Relaxed structures: GaAlBN3

One point defect at a time was put into GaAlBN3: Al vacancy; Ga vacancy. The perfect cell has 36 atoms. Its lattice was held, and the atoms relaxed.

GaAlBN3 (P21), relaxed in r2SCAN:
{"group": "P2_1", "cell": {"a": 5.117, "b": 4.739, "c": 5.125, "beta": 119.94}, "sites": [["Al", "2a", 0.3353, 0.999, 0.8219], ["B", "2a", 0.3478, 0.4965, 0.502], ["Ga", "2a", 0.0108, 0.9986, 0.1792], ["N", "2a", 0.039, 0.4075, 0.2134], ["N", "2a", 0.3463, 0.3948, 0.7979], ["N", "2a", 0.379, 0.8436, 0.5077]]}

GaAlBN3 (P21), relaxed in PBEsol:
{"group": "P2_1", "cell": {"a": 5.119, "b": 4.732, "c": 5.127, "beta": 119.94}, "sites": [["Al", "2a", 0.0135, 0.5018, 0.1786], ["B", "2a", 0.3466, 0.0028, 0.4983], ["Ga", "2a", 0.3315, 0.5016, 0.8207], ["N", "2a", 0.0498, 0.104, 0.2038], ["N", "2a", 0.3266, 0.092, 0.7857], ["N", "2a", 0.3729, 0.6577, 0.4931]]}

GaAlBN3 (P21), relaxed in r2SCAN+D4:
{"group": "P2_1", "cell": {"a": 5.104, "b": 4.726, "c": 5.113, "beta": 119.94}, "sites": [["Al", "2a", 0.3353, 0.9988, 0.322], ["B", "2a", 0.3477, 0.4967, 0.0019], ["Ga", "2a", 0.0108, 0.9985, 0.6792], ["N", "2a", 0.0388, 0.4076, 0.7132], ["N", "2a", 0.3462, 0.3948, 0.2979], ["N", "2a", 0.3791, 0.8436, 0.0077]]}

A neutral Ga vacancy in GaAlBN3 (P21), 36-atom cell, spin-polarized, relaxed in r2SCAN:
35
Lattice="-2.5585 4.7387 -4.431 5.1254 4.7387 -0.0048 2.5669 -4.7387 -4.4358" pbc="T T T"
N 2.072 2.828 -7.572
Ga 1.767 0.069 -7.384
B 3.521 2.364 -7.354
N 3.578 0.734 -7.226
N 3.555 5.49 -7.227
N 4.142 3.102 -6.091
N -1.144 3.183 -6.104
B 4.243 0.013 -5.963
B 4.228 4.777 -5.974
N 0.618 0.34 -5.877
Ga 5.938 2.394 -5.902
N 0.612 5.144 -5.886
N 3.464 5.222 -4.659
N 3.485 0.487 -4.644
Al 3.419 -2.371 -4.476
Al 3.436 2.353 -4.52
Al 3.526 7.086 -4.496
Al 6.81 -0.008 -4.376
Al 1.677 0.07 -4.372
Al 1.662 4.699 -4.398
N 1.656 -1.839 -4.208
N 1.708 7.592 -4.24
N 1.713 2.866 -4.078
N -0.624 2.839 -2.978
N 4.488 2.804 -2.997
Ga 4.312 4.738 -2.969
Ga 4.323 -0.027 -2.94
B 0.884 2.385 -2.884
B 6.026 2.39 -2.929
N 0.962 0.762 -2.779
N 1.583 3.114 -1.622
B 1.63 0.03 -1.545
Ga 3.363 2.355 -1.47
N 3.2 5.185 -1.44
N 0.899 0.507 -0.211
